Relaxed structures from a DFT study of interstitial F in BaTiO3 (P4mm)

They can include metastable forms and reference structures, such as a clean host or a free molecule. Learned potentials proposed many of the starting structures, and made any amorphous part.

A periodic cell (Ba12FO36Ti12, charge -1), relaxed in r2SCAN:
61
Lattice="-3.972 -7.944 -4.1134 3.972 -7.944 4.1134 -7.944 3.972 4.1134" pbc="T T T"
Ti -5.936 -5.984 -2.172
O -3.987 -5.988 -2.056
O -2.018 -4.042 -2.05
O -3.973 -9.917 -2.029
O -5.986 -7.921 -2.003
O -7.957 -5.967 -2.031
F -2.014 -7.166 -0.749
Ba -7.886 -3.976 -0.092
Ba -3.962 -11.887 0.014
Ba -4.035 -3.956 -0.035
O -1.99 -13.919 0.091
O -1.991 -9.884 0.075
Ba -4.123 -7.968 0.053
O -5.963 -5.948 0.11
O -2.014 -2.056 0.131
O -5.972 -1.985 0.102
O -5.986 -9.895 0.165
O -2.026 -5.398 0.497
O -9.936 -4.15 1.43
Ti -9.936 -5.883 1.841
Ti -2.008 -9.893 1.914
Ti -9.933 -1.972 1.857
Ti -5.96 -2 1.949
Ti -6.022 -9.967 2.018
Ti -5.976 -5.973 1.978
Ti -1.986 -2.036 1.999
O -5.974 -11.919 2.136
O -1.977 -11.915 2.055
O -7.951 -9.946 2.117
O -3.956 -9.921 2.094
O -0.015 -9.942 2.103
O 1.96 -8.008 2.119
O -5.988 -7.911 2.118
O -1.997 -7.918 2.093
O -7.972 -5.96 2.082
Ti -2.017 -5.921 2.133
O -5.98 -3.961 2.113
O 1.975 -4.029 2.104
O -7.992 -2.008 2.063
O -4.011 -1.98 2.11
O -5.981 -0.036 2.055
O 0.018 -5.963 2.184
O -4.032 -5.943 2.193
O -1.998 -3.841 2.394
Ba 3.891 -7.977 4.042
O -5.972 -9.867 4.119
Ba -0.01 -7.966 4.106
Ba -7.981 -7.918 4.073
Ba -3.978 -7.941 4.093
Ba -4.011 -3.962 4.141
Ba -7.94 -0.013 4.075
Ba -3.977 -0.026 4.089
O -5.952 1.775 4.071
O -5.988 -5.982 4.23
Ba -7.834 -3.99 4.152
O -5.979 -1.99 4.237
O -2 -5.951 4.26
Ti -5.972 -5.96 6.084
Ti -1.97 -5.998 6.141
Ti -6.015 -1.921 6.104
O -4.012 -5.993 6.212

A periodic cell (Ba12FO36Ti12, charge +1), relaxed in r2SCAN:
61
Lattice="-3.972 -7.944 -4.1134 3.972 -7.944 4.1134 -7.944 3.972 4.1134" pbc="T T T"
Ti -5.945 -6.013 -2.204
O -2.035 -7.998 -2.084
O -4.031 -5.983 -2.094
O -2.047 -4.026 -2.076
F -2.238 -6 -0.158
Ba -4.017 -7.978 -0.076
Ba -7.969 -3.993 -0.072
Ba -4.021 -3.993 -0.069
Ba -3.978 -11.874 0.004
O -1.986 -13.908 0.085
O -5.989 -9.935 0.071
O -2.024 -9.933 0.082
O -5.991 -5.972 0.062
O -6.006 -2.004 0.098
O -2.035 -2.021 0.088
O -0.507 -5.959 1.271
Ti -9.97 -1.971 1.843
Ti -5.933 -9.966 1.924
Ti -1.982 -9.965 1.935
Ti -10.003 -5.953 1.884
Ti -6.048 -6.015 1.9
Ti -5.997 -2.051 1.944
Ti -2.033 -2.066 1.937
O 1.948 -7.983 2.047
O -7.98 -5.991 2.016
O -4.006 -5.963 2.044
O 1.959 -3.986 2.035
O -0.028 -2.013 2.047
O -2.03 -11.899 2.082
O -4.029 -9.931 2.074
O -0.055 -9.942 2.068
O -5.991 -7.943 2.062
O -2.053 -7.935 2.12
O -6.002 -3.979 2.068
O -2.043 -3.977 2.109
O -8.02 -2.015 2.074
O -4.021 -2.008 2.077
O -6.01 0.016 2.061
O -2.03 0.001 2.072
Ti -2.154 -6.019 2.249
O 0.158 -5.993 2.537
Ba -7.982 -7.941 4.049
Ba -7.992 -4.062 3.983
Ba -3.993 -0.016 4.027
Ba -7.992 0.061 3.969
O -6.004 -9.955 4.13
Ba -4.038 -7.986 4.092
Ba -0.021 -8.042 4.132
Ba -4.033 -3.965 4.079
O -6.005 1.975 4.121
O -6.007 -5.974 4.165
O -2.093 -5.969 4.15
O -5.973 -1.994 4.185
Ti -5.983 -5.915 6.009
Ti -5.86 -1.951 6.027
Ti -1.995 -5.992 6.109
O -4.038 -5.963 6.156
O -0.082 -5.963 6.151
O -2.036 -3.978 6.167
O -4.006 -1.995 6.19
Ba -4.024 -3.995 8.157

A periodic cell (Ba12FO36Ti12, charge +3), relaxed in r2SCAN:
61
Lattice="-3.972 -7.944 -4.1134 3.972 -7.944 4.1134 -7.944 3.972 4.1134" pbc="T T T"
Ti -5.988 -5.979 -2.208
O -3.944 -9.954 -2.042
O -1.97 -8.037 -2.039
O -5.918 -7.919 -2.023
O -3.938 -6.045 -2.037
Ti -1.936 -6.239 -1.811
O -1.71 -3.662 -1.652
Ba -7.935 -4.021 -0.064
O -5.957 -9.959 0.039
Ba -4.023 -8.014 0.017
O -1.982 -6.032 0.009
Ba -3.994 -3.997 -0.017
O -1.98 -13.91 0.071
O -1.983 -9.957 0.094
O -9.919 -5.99 0.069
O -5.947 -5.975 0.101
O -5.969 -2.011 0.095
O -1.976 -1.934 0.098
Ti -2.041 -9.992 1.928
Ti -6.022 -9.937 1.864
Ti -9.97 -6.031 1.911
Ti -6.01 -5.974 1.93
Ti -1.992 -2.05 1.922
Ti -5.964 -2.027 1.929
O -1.979 -3.978 2.044
O -1.951 -11.937 2.087
O -3.951 -9.984 2.074
O 0.052 -9.95 2.074
O -5.941 -7.997 2.091
O -1.976 -7.956 2.084
O 2.018 -7.899 2.095
O -7.911 -5.985 2.066
O -3.924 -5.986 2.068
Ti -2.042 -6.047 2.103
O 0.025 -5.976 2.067
O -5.947 -3.979 2.079
O -7.991 -2.017 2.079
O -3.969 -1.981 2.06
O -5.973 -0.011 2.07
O -3.96 1.96 2.05
F -5.936 -10.114 3.992
Ba -8.061 -7.941 3.96
Ba -3.979 -3.971 4.02
Ba -3.963 -0.016 4.028
Ba -3.99 -8.004 4.064
Ba -0.015 -7.966 4.087
O -1.994 -6 4.112
Ba -7.939 -4.032 4.102
Ba -0.01 -4 4.064
O -5.945 -5.96 4.208
O -5.958 -2.007 4.2
Ba -7.868 -0.051 4.181
O -6.219 -8.43 5.628
Ti -6.037 -5.753 6.032
Ti -6 -1.98 6.045
Ti -2.01 -5.998 6.052
O -1.991 -4.051 6.135
O -3.93 -5.94 6.17
O -3.935 -2.013 6.161
O -5.946 -0.016 6.168
Ba -3.975 -3.985 8.195

A periodic cell (Ba12FO36Ti12, atomic moments summing to 0.9 μB), relaxed in r2SCAN:
61
Lattice="-3.972 -7.944 -4.1134 3.972 -7.944 4.1134 -7.944 3.972 4.1134" pbc="T T T"
Ti -5.935 -6.015 -2.195
O -4.005 -6.005 -2.092
O -2.013 -4.077 -2.053
O -5.977 -7.952 -2.021
F -2.014 -6.54 -0.404
Ba -7.927 -4.01 -0.079
Ba -4.087 -3.978 -0.092
Ba -3.942 -11.912 0.005
Ba -4.038 -8 -0.02
O -2 -13.943 0.078
O -5.978 -9.867 0.126
O -1.989 -9.919 0.051
O -5.962 -5.985 0.081
O -2.008 -2.053 0.12
O -5.973 -2.001 0.074
O -1.989 -4.848 0.877
O -9.94 -4.097 1.841
Ti -9.926 -1.973 1.828
Ti -2.021 -9.965 1.918
Ti -5.968 -6.019 1.939
Ti -9.951 -5.923 1.914
Ti -5.956 -2.036 1.927
O -2 -11.926 2.044
Ti -6.022 -9.97 1.96
O -7.975 -2.023 2.014
Ti -2.005 -2.006 1.968
O -0.018 -9.964 2.076
O -3.947 -9.939 2.073
O 1.967 -8.029 2.096
O -5.981 -7.942 2.109
O -1.991 -7.934 2.068
O -7.962 -5.995 2.063
O -4.009 -6.005 2.149
O -5.979 -3.982 2.079
O 1.975 -4.043 2.067
O -4.016 -1.986 2.076
O 0.006 -2.01 2.052
O -5.966 -0.016 2.052
O -3.999 1.961 2.062
O 0.02 -6.027 2.152
Ti -2.033 -6.037 2.251
O -2.019 -3.807 2.551
Ba -7.988 -7.955 4.044
Ba -7.867 -0.005 4.01
O -5.974 -9.956 4.1
Ba -3.99 -7.981 4.074
Ba 0.007 -8.005 4.096
Ba -7.928 -4.021 4.064
Ba -4.044 -3.975 4.127
Ba -3.98 -0.031 4.077
O -5.954 1.919 4.096
O -5.99 -5.998 4.214
O -1.999 -5.998 4.185
O -5.993 -2.024 4.208
Ti -5.983 -5.957 6.062
Ti -1.965 -6.002 6.14
Ti -6.038 -1.964 6.075
O -3.996 -6.001 6.179
O -1.996 -3.993 6.18
O -3.972 -2.025 6.199
Ba -4.015 -4.014 8.156

A periodic cell (Ba12FO36Ti12, charge +2, atomic moments summing to 0.9 μB), relaxed in r2SCAN:
61
Lattice="-3.972 -7.944 -4.1134 3.972 -7.944 4.1134 -7.944 3.972 4.1134" pbc="T T T"
Ti -5.999 -6.015 -2.188
O -7.908 -5.979 -2.057
O -3.93 -9.955 -2.043
O -5.92 -7.93 -2.021
O -3.896 -6.012 -2.024
Ti -1.977 -6.229 -1.804
O -1.909 -3.721 -1.597
Ba -7.94 -4.017 -0.071
O -5.96 -9.957 0.038
Ba -4.028 -8.014 0.002
O -1.977 -6.047 0.032
Ba -4.043 -3.999 0.022
O -1.971 -13.914 0.078
O -1.976 -9.956 0.081
O -9.923 -5.983 0.058
O -5.951 -5.983 0.105
O -5.974 -2.011 0.094
O -1.967 -1.937 0.088
Ti -6.023 -9.955 1.864
Ti -2.035 -10.012 1.925
Ti -9.975 -6.03 1.91
Ti -6.02 -5.984 1.941
Ti -5.99 -1.999 1.935
Ti -2.016 -2.043 1.919
O -1.969 -3.973 2.041
O -1.939 -11.922 2.086
O -7.912 -9.952 2.052
O -3.938 -9.965 2.056
O 0.054 -9.926 2.081
O -5.943 -7.997 2.098
O -1.959 -7.936 2.082
O 2.017 -7.899 2.096
O -7.923 -5.992 2.07
O -3.925 -5.983 2.07
Ti -2.031 -6.037 2.084
O 0.035 -5.971 2.071
O -9.904 -4.057 2.072
O -5.96 -3.996 2.087
O -7.982 -2.02 2.091
O -3.965 -2 2.061
O -5.968 -0.023 2.064
F -5.932 -10.131 3.978
Ba -3.94 -7.984 4.014
Ba -8.041 -7.949 3.981
Ba -3.983 -3.975 4.028
Ba -3.979 -0.016 4.021
Ba -0.019 -7.966 4.1
O -1.99 -5.991 4.115
Ba -7.924 -4.031 4.099
Ba -0.021 -4.007 4.068
O -5.941 -5.964 4.225
O -5.958 -2.003 4.197
Ba -7.876 -0.03 4.154
O -6.051 -8.447 5.519
Ti -6.013 -5.757 6.05
Ti -6.002 -1.973 6.04
Ti -2.051 -5.963 6.055
O -1.978 -4.033 6.132
O -3.94 -5.967 6.171
O -5.945 -0.016 6.174
Ba -3.974 -3.98 8.197

A periodic cell (Ba12FO36Ti12, charge +2, atomic moments summing to 0.9 μB), relaxed in r2SCAN:
61
Lattice="-3.972 -7.944 -4.1134 3.972 -7.944 4.1134 -7.944 3.972 4.1134" pbc="T T T"
Ba -3.916 -7.905 -4.027
Ti -5.848 -5.902 -2.097
O -1.972 -11.961 -1.954
O -3.994 -9.954 -1.95
O -5.944 -7.989 -1.959
O -1.972 -7.954 -1.965
O -7.933 -5.954 -1.97
O -3.955 -5.959 -1.979
O -1.959 -3.967 -1.902
Ba -3.935 -11.922 0.027
Ba 0.005 -11.939 0.012
Ba -7.945 -7.967 0.031
Ba -3.906 -7.953 0.005
Ba -0.058 -7.844 0.048
O -5.934 -5.972 0.013
Ba -7.913 -3.958 0.03
O -1.954 -13.915 0.146
O -5.932 -9.938 0.126
O -9.921 -5.947 0.144
Ba -3.962 -3.993 0.078
Ba 0.051 -3.986 0.083
O -1.933 -9.935 0.151
O -1.984 -5.94 0.189
O -5.909 -2.005 0.18
O -1.982 -2.005 0.174
Ti -5.882 -6.044 1.839
Ti -5.967 -9.981 2.028
Ti -2.015 -9.907 1.986
O -7.961 -5.977 2.046
Ti -9.837 -5.909 1.991
Ti -1.961 -5.909 2.036
Ti -5.888 -2.052 2.034
Ti -9.85 -1.92 2.003
O -1.95 -11.933 2.136
O -7.9 -9.937 2.149
O -3.93 -9.943 2.127
O -5.931 -7.925 2.106
O -4.003 -5.972 2.139
O -5.955 -3.964 2.112
O -5.946 -11.882 2.166
O 0.033 -9.945 2.193
O -1.956 -7.978 2.159
O 2.013 -8.015 2.207
O 0.008 -5.983 2.177
O -1.984 -4.011 2.187
O -7.947 -1.976 2.162
O -3.973 -1.997 2.183
Ti -1.91 -1.932 2.169
O -5.956 0.035 2.177
Ti 1.828 -9.875 2.44
O -6.345 -5.818 3.833
Ba -3.837 -8.058 4.116
Ba -0.01 -7.901 4.208
Ba -3.926 -3.936 4.152
O -5.918 -9.893 4.259
O -2.016 -5.951 4.323
O -5.944 -2.02 4.302
O -5.363 -6.098 4.699
Ti -1.825 -5.997 6.169
Ti -5.952 -1.949 6.156
F -3.902 -5.937 6.485

A periodic cell (Ba12FO36Ti12, charge +1), relaxed in r2SCAN:
61
Lattice="-3.972 -7.944 -4.1134 3.972 -7.944 4.1134 -7.944 3.972 4.1134" pbc="T T T"
Ti -5.941 -5.918 -2.09
O -1.909 -11.891 -1.953
O -3.92 -9.909 -1.994
O -5.869 -7.945 -1.993
O -7.833 -5.916 -1.969
O -3.832 -5.939 -1.989
Ba -7.878 -3.904 -0.052
Ba -3.903 -11.894 0.033
Ba -3.863 -7.923 -0.013
O -5.79 -5.935 0.01
Ba -3.894 -3.943 0.006
O -1.902 -13.872 0.145
Ba 0.073 -11.959 0.102
O -5.891 -9.903 0.087
O -1.897 -9.893 0.124
Ba 0.069 -7.808 0.113
O -9.924 -5.916 0.123
O -1.908 -1.96 0.09
O -5.874 -1.945 0.129
O -1.901 -5.92 0.173
O -7.992 -5.939 1.662
Ti -5.75 -5.975 1.859
Ti -5.903 -9.917 1.984
Ti -1.943 -9.886 1.962
Ti -10.002 -5.898 1.968
Ti -1.888 -5.908 2.017
Ti -5.933 -2.018 1.967
Ti -9.881 -1.948 1.998
O -1.877 -11.878 2.129
O -5.868 -11.825 2.128
O -7.836 -9.876 2.133
O -3.865 -9.88 2.101
O 0.142 -9.893 2.123
O -5.833 -7.89 2.072
O -1.885 -7.903 2.149
O -3.89 -5.922 2.144
O -9.834 -3.956 2.146
O -5.835 -3.92 2.088
O -1.91 -3.937 2.149
O -7.829 -1.963 2.138
O -3.863 -1.961 2.121
Ti -1.984 -1.948 2.095
O -5.869 0.06 2.14
O 2.079 -7.931 2.172
O 0.084 -5.913 2.172
O -9.815 0.029 2.16
Ti 2.028 -9.869 2.298
O -7.344 -5.901 2.932
Ba -7.882 -11.837 4.138
Ba -3.879 -7.931 4.132
Ba -7.874 0.003 4.131
Ba -3.923 -0.006 4.067
Ba 0.039 -7.885 4.163
Ba -3.916 -3.95 4.158
O -5.85 -9.885 4.251
O -1.927 -5.908 4.263
O -5.868 -1.956 4.294
F -5.65 -5.941 4.397
Ti -1.976 -5.967 6.124
Ti -5.878 -1.898 6.149
O -3.853 -5.908 6.305

A periodic cell (Ba12FO36Ti12, charge -1), relaxed in r2SCAN:
61
Lattice="-3.972 -7.944 -4.1134 3.972 -7.944 4.1134 -7.944 3.972 4.1134" pbc="T T T"
Ti -5.99 -5.949 -2.082
O -3.953 -9.927 -1.967
O -6 -7.879 -1.976
O -1.982 -7.936 -1.974
O -3.978 -5.934 -1.93
O -1.955 -3.917 -1.898
Ba -3.816 -11.921 -0.095
O -5.959 -9.739 0.034
Ba -3.968 -7.943 0.03
Ba -0.015 -7.944 0.01
Ba -3.973 -3.97 0.049
Ba 0.003 -3.938 0.005
O -5.967 -5.971 0.116
Ba -7.79 -3.954 0.127
O -5.955 -1.964 0.125
Ba -0.173 -0.002 0.135
O -1.974 -13.888 0.16
O -1.958 -9.939 0.152
O -9.924 -6.053 0.196
O -1.969 -5.95 0.175
O -1.99 -1.992 0.178
Ti -5.971 -10.142 1.874
Ti -1.998 -9.943 1.998
Ti 1.95 -9.938 2.02
Ti -5.98 -6.026 1.983
Ti -2.011 -5.979 2.037
Ti -9.924 -5.93 1.974
Ti -9.949 -1.98 2.029
Ti -5.985 -1.904 2.002
O -4.012 -13.8 2.123
O -7.876 -10.024 2.109
O -4.013 -10.003 2.112
O 0.012 -9.932 2.147
O -9.851 -8.001 2.119
O -1.994 -7.979 2.1
O -5.962 -7.91 2.116
O -3.957 -5.974 2.121
O 0.039 -5.974 2.119
O -5.976 -3.993 2.123
O -3.96 -1.99 2.133
Ti -2.029 -2.036 2.07
O -5.957 -0.046 2.134
O -1.954 -11.894 2.164
O 1.974 -7.95 2.15
O -7.938 -5.963 2.152
O -1.974 -3.973 2.173
O -7.936 -1.974 2.167
F -5.971 -11.867 3.19
Ba -4.14 -3.992 4.016
Ba -7.93 -7.983 4.105
Ba -3.989 -7.963 4.106
Ba -0.015 -7.949 4.146
Ba -3.998 0.02 4.102
O -1.98 -6.16 4.158
O -5.958 -1.988 4.241
O -5.973 -5.993 4.279
O -5.962 -9.785 4.365
O -1.986 -3.976 5.189
Ti -2.002 -5.72 5.992
Ti -5.971 -1.999 6.09
O -3.906 -5.874 6.232

A periodic cell (Ba12FO36Ti12, charge +1), relaxed in r2SCAN:
61
Lattice="-3.972 -7.944 -4.1134 3.972 -7.944 4.1134 -7.944 3.972 4.1134" pbc="T T T"
Ba -3.916 -7.895 -4.026
Ti -5.856 -5.905 -2.079
O -3.996 -9.957 -1.961
O -5.944 -7.99 -1.962
O -1.976 -7.972 -1.954
O -7.931 -5.953 -1.964
O -3.962 -5.975 -1.965
O -1.975 -11.959 -1.944
O -1.984 -4.012 -1.87
Ba -3.938 -11.92 0.025
Ba 0.013 -11.937 0.014
Ba -7.938 -7.965 0.028
Ba -3.921 -7.952 0.01
Ba -0.026 -7.876 0.028
Ba -7.913 -3.96 0.033
O -5.93 -9.945 0.117
O -5.948 -5.971 0.05
Ba -3.963 -3.995 0.071
Ba 0.048 -3.993 0.079
O -1.966 -2 0.138
O -1.964 -13.912 0.168
O -1.941 -9.938 0.159
O -9.909 -5.95 0.151
O -1.983 -5.961 0.192
O -5.914 -1.981 0.153
Ti -5.898 -6.046 1.917
Ti -5.968 -9.978 2.004
Ti -2.014 -9.905 1.999
Ti -9.842 -5.91 1.996
Ti -1.963 -5.922 2.029
Ti -5.895 -2.058 2.007
Ti -9.855 -1.908 2.014
O -1.95 -11.931 2.148
O -3.931 -9.95 2.126
O -7.906 -9.938 2.146
O -5.925 -7.954 2.081
O -7.964 -5.975 2.057
O -4.003 -5.971 2.143
O -5.942 -3.926 2.08
Ti -1.916 -1.942 2.109
O -5.945 -11.886 2.163
O 0.029 -9.943 2.192
O -1.961 -7.97 2.16
O 1.99 -7.975 2.231
O 0.002 -5.974 2.176
O -1.989 -4.004 2.17
O -7.942 -1.979 2.16
O -3.969 -1.978 2.157
O -5.96 0.052 2.174
Ti 1.845 -9.866 2.347
O -6.359 -5.888 3.866
Ba -3.871 -8.047 4.117
Ba -3.944 -3.926 4.136
Ba -0.006 -7.908 4.197
O -5.926 -9.9 4.265
O -2.01 -5.945 4.317
O -5.945 -2.009 4.305
O -5.243 -6.038 4.746
Ti -1.827 -5.995 6.161
Ti -5.953 -1.956 6.155
F -3.877 -5.932 6.546

A periodic cell (Ba12FO36Ti12, charge +3), relaxed in r2SCAN:
61
Lattice="-3.972 -7.944 -4.1134 3.972 -7.944 4.1134 -7.944 3.972 4.1134" pbc="T T T"
Ba -3.919 -7.906 -4.032
Ti -5.849 -5.904 -2.094
O -1.969 -11.953 -1.957
O -3.994 -9.95 -1.955
O -5.942 -7.988 -1.963
O -1.969 -7.956 -1.967
O -7.933 -5.954 -1.972
O -3.95 -5.96 -1.969
O -1.965 -3.966 -1.904
Ba -3.931 -11.923 0.028
Ba 0.019 -11.933 0.02
Ba -7.942 -7.968 0.032
Ba -3.907 -7.951 0.006
O -5.94 -5.969 0.014
Ba -7.92 -3.958 0.018
O -1.949 -13.907 0.149
O -5.929 -9.944 0.118
Ba -0.058 -7.846 0.05
O -9.913 -5.949 0.148
Ba -3.968 -3.993 0.085
Ba 0.049 -3.989 0.081
O -1.937 -9.936 0.152
O -1.983 -5.936 0.186
O -5.908 -2.01 0.19
O -1.986 -2.009 0.174
Ti -5.884 -6.047 1.84
Ti -5.963 -9.983 2.024
Ti -2.015 -9.911 1.98
Ti -9.847 -5.92 1.993
Ti -1.96 -5.916 2.043
Ti -9.853 -1.949 2.001
O -1.948 -11.932 2.138
O -7.899 -9.933 2.149
O -3.929 -9.944 2.126
O -5.931 -7.931 2.1
O -7.96 -5.975 2.053
O -4.004 -5.97 2.137
O -5.97 -3.955 2.093
Ti -5.891 -2.026 2.054
O -5.944 -11.884 2.162
O 0.027 -9.941 2.189
O -1.956 -7.969 2.156
O 2.008 -8.009 2.209
O 0.011 -5.98 2.182
O -1.981 -4.014 2.181
O -7.948 -1.975 2.161
O -3.971 -2.001 2.19
Ti -1.917 -1.939 2.165
O -5.948 0.029 2.175
Ti 1.825 -9.871 2.436
O -6.324 -5.794 3.821
Ba -3.842 -8.063 4.115
Ba -0.009 -7.899 4.21
Ba -3.934 -3.94 4.162
O -5.918 -9.895 4.263
O -2.013 -5.953 4.318
O -5.945 -2.02 4.301
O -5.37 -6.103 4.715
Ti -1.826 -5.993 6.16
Ti -5.946 -1.944 6.155
F -3.895 -5.944 6.49

A periodic cell (Ba26FO78Ti26, charge -1), relaxed in r2SCAN:
131
Lattice="11.9159 3.972 0 0 11.9159 -4.1134 3.972 0 12.3402" pbc="T T T"
O 1.984 11.715 -2.662
Ti 1.983 9.97 -2.292
Ti 5.943 9.925 -2.151
Ti 9.93 13.887 -2.162
Ti 9.92 9.939 -2.129
O 1.99 7.877 -2.013
O 5.954 7.943 -1.995
O 3.972 9.914 -2.03
O 7.934 9.934 -1.983
O 11.908 9.923 -1.994
O 5.965 11.912 -1.997
O 9.92 11.93 -1.972
O 7.933 13.898 -2.003
O 11.909 13.884 -2.037
O 1.99 2.033 0.026
Ba 3.977 3.974 -0.038
Ba 7.938 3.964 -0.023
Ba 7.933 7.947 -0.014
Ba 3.958 7.958 -0.036
Ba 11.916 7.952 -0.034
Ba 4.101 11.888 0.045
Ba 7.938 11.916 -0.01
Ba 11.932 11.929 -0.037
O 5.966 1.977 0.109
O 1.989 5.949 0.12
O 5.955 5.957 0.12
O 9.92 5.954 0.107
O 1.986 9.95 0.105
O 5.967 9.906 0.144
O 9.93 9.938 0.124
O 9.912 13.879 0.136
Ti 1.99 2.005 1.871
Ti 5.955 1.975 1.95
Ti 1.98 9.973 1.933
Ti 9.937 5.945 1.952
Ti 1.988 5.966 1.956
Ti 5.96 5.951 1.966
Ti 5.963 9.913 2.006
Ti 9.93 9.925 1.965
Ti 9.907 13.881 1.989
O 3.961 1.966 2.075
O 1.985 3.925 2.056
O 5.957 3.957 2.101
O 9.912 3.967 2.112
O 3.97 5.942 2.11
O 7.943 5.949 2.104
O 11.918 5.936 2.069
O 1.987 7.925 2.098
O 5.955 7.927 2.123
O 9.933 7.932 2.1
O 3.971 9.926 2.113
O 7.955 9.914 2.117
O 11.923 9.915 2.107
O 5.971 11.901 2.133
O 9.935 11.903 2.125
O 7.957 13.889 2.135
O 11.918 13.897 2.11
F 1.981 0.777 3.381
Ba 4.014 3.986 4.09
Ba 7.935 3.961 4.096
Ba 3.961 7.933 4.087
Ba 7.946 7.93 4.09
Ba 11.881 7.954 4.087
Ba 3.98 11.902 4.112
Ba 7.931 11.899 4.1
Ba 11.936 11.902 4.083
Ba 11.782 3.934 4.152
O 5.973 5.937 4.214
O 9.929 5.952 4.239
O 5.958 9.911 4.211
O 9.932 9.929 4.217
O 9.94 13.896 4.213
O 13.893 13.901 4.217
O 5.962 1.984 4.256
O 13.901 9.876 4.251
O 1.99 2.564 4.596
Ti 5.943 2 6.117
Ti 5.96 5.964 6.069
Ti 9.933 5.959 6.094
O 5.966 7.907 6.149
Ti 5.961 9.903 6.104
Ti 9.942 9.924 6.059
Ti 13.903 9.891 6.11
Ti 9.937 13.893 6.056
Ti 13.894 13.875 6.056
O 5.975 3.964 6.233
O 9.921 3.963 6.242
O 13.902 3.992 6.212
O 3.988 5.968 6.224
O 7.947 5.951 6.23
Ti 13.895 6.008 6.23
O 9.926 7.947 6.224
O 3.961 9.918 6.196
O 7.955 9.92 6.197
O 11.898 9.945 6.226
O 5.958 11.9 6.224
O 9.945 11.917 6.195
O 13.891 11.941 6.223
O 11.908 13.9 6.218
O 4.011 1.993 6.312
O 11.876 5.967 6.301
O 13.9 8.079 6.513
Ba 7.99 11.906 8.138
Ba 15.838 15.875 8.138
Ba 7.939 3.969 8.213
Ba 11.914 3.966 8.217
Ba 3.956 7.921 8.19
Ba 7.957 7.92 8.191
O 5.957 9.696 8.175
Ba 11.912 11.916 8.204
Ba 4 3.99 8.255
O 5.963 5.954 8.327
Ba 11.89 7.964 8.252
O 9.936 9.929 8.346
O 13.884 13.893 8.341
O 5.975 1.976 8.351
O 9.922 5.952 8.356
O 13.892 5.971 8.378
O 13.886 9.998 8.39
Ti 5.963 1.988 10.207
Ti 5.958 5.984 10.179
Ti 9.921 5.951 10.197
Ti 13.889 5.958 10.214
O 3.965 1.985 10.333
O 7.964 1.98 10.323
O 5.965 3.96 10.328
O 9.938 3.967 10.337
O 13.876 3.976 10.326
O 7.955 5.943 10.344
O 11.908 5.962 10.354
O 13.891 7.95 10.356

A periodic cell (Ba26FO78Ti26, charge +1), relaxed in r2SCAN:
131
Lattice="11.9159 3.972 0 0 11.9159 -4.1134 3.972 0 12.3402" pbc="T T T"
O 5.954 13.881 -3.985
Ti 1.978 9.918 -2.173
Ti 5.952 9.914 -2.151
Ti 9.929 13.887 -2.162
Ti 9.926 9.927 -2.144
O 1.989 7.933 -1.998
O 5.963 7.936 -1.997
O 3.973 9.904 -2.021
O 7.947 9.923 -1.997
O 11.919 9.927 -1.995
O 1.98 11.895 -2.032
O 5.956 11.903 -1.996
O 9.932 11.908 -2
O 7.947 13.888 -2.006
O 11.918 13.888 -2.01
Ba 3.98 11.832 -0.077
Ba 7.934 3.949 -0.015
Ba 3.986 3.971 -0.03
Ba 3.978 7.937 -0.025
Ba 7.94 7.942 -0.02
Ba 11.92 7.947 -0.035
Ba 7.96 11.898 -0.034
Ba 11.925 11.908 -0.033
O 1.986 1.972 0.064
O 9.918 5.946 0.058
O 1.985 5.959 0.109
O 5.962 5.953 0.106
O 1.982 9.93 0.137
O 5.96 9.914 0.12
O 9.936 9.92 0.115
O 9.944 13.895 0.123
Ti 1.987 1.982 1.883
Ti 9.941 5.946 1.939
Ti 1.981 5.953 1.943
Ti 5.966 5.968 1.944
Ti 5.958 1.972 1.966
O 11.892 5.944 2.033
Ti 2.012 9.911 1.976
Ti 5.973 9.94 1.966
Ti 9.931 9.917 1.955
Ti 9.996 13.883 1.962
O 3.949 1.971 2.118
O 1.982 3.953 2.078
O 5.957 3.961 2.106
O 9.932 3.965 2.094
O 7.95 5.947 2.09
O 3.968 5.967 2.085
O 1.982 7.938 2.114
O 5.963 7.928 2.11
O 9.937 7.925 2.095
O 3.966 9.923 2.12
O 7.957 9.908 2.109
O 11.924 9.917 2.105
O 5.995 11.883 2.104
O 9.94 11.904 2.109
O 7.982 13.887 2.137
O 11.916 13.89 2.121
F 1.771 1.968 3.997
Ba 3.987 4.04 4.019
Ba 7.957 3.971 4.063
Ba 11.91 3.952 4.08
Ba 3.975 7.925 4.092
Ba 7.946 7.93 4.078
Ba 11.906 7.936 4.083
Ba 7.964 11.882 4.106
Ba 11.923 11.887 4.097
O 6.002 1.971 4.249
O 5.965 5.949 4.234
O 9.937 5.944 4.221
O 5.968 9.9 4.239
O 9.94 9.907 4.233
O 13.899 9.904 4.242
Ba 3.994 11.825 4.182
O 9.935 13.877 4.245
O 13.9 13.875 4.248
O 3.5 1.988 5.437
Ti 6.124 1.986 6.081
Ti 5.94 5.934 6.077
Ti 9.875 5.938 6.067
Ti 5.975 9.893 6.087
Ti 9.937 9.905 6.076
Ti 13.892 9.874 6.086
Ti 13.902 13.846 6.092
Ti 9.935 13.871 6.086
O 5.996 3.959 6.215
O 9.946 3.962 6.229
O 3.983 5.934 6.226
O 7.963 5.946 6.221
O 11.923 5.947 6.206
O 5.97 7.917 6.229
O 9.943 7.921 6.227
O 3.978 9.898 6.236
O 7.952 9.904 6.228
O 11.915 9.916 6.228
O 5.962 11.894 6.23
O 9.932 11.894 6.231
O 13.902 11.898 6.236
O 11.918 13.879 6.238
O 13.875 3.976 6.279
O 13.875 7.932 6.278
Ti 13.764 5.918 6.425
O 4.192 1.958 6.695
Ba 7.963 3.971 8.228
Ba 3.976 7.922 8.204
Ba 7.949 7.925 8.21
Ba 3.974 11.886 8.195
Ba 7.953 11.889 8.199
Ba 11.913 11.896 8.209
Ba 11.884 3.918 8.266
Ba 3.996 4.022 8.286
O 13.832 5.943 8.318
Ba 11.883 7.961 8.253
O 5.959 9.902 8.332
O 9.932 9.917 8.347
O 13.903 13.885 8.339
O 6.026 1.97 8.369
O 5.971 5.948 8.351
O 9.942 5.945 8.351
O 13.902 9.921 8.357
Ti 5.998 1.97 10.191
Ti 9.94 5.945 10.196
Ti 5.973 5.956 10.198
O 3.945 1.972 10.313
O 5.963 3.963 10.347
O 9.931 3.953 10.348
O 13.895 3.969 10.34
O 7.95 5.95 10.346
Ti 13.912 5.934 10.292
O 13.898 7.923 10.337
O 7.954 1.967 10.36
O 11.912 5.945 10.352
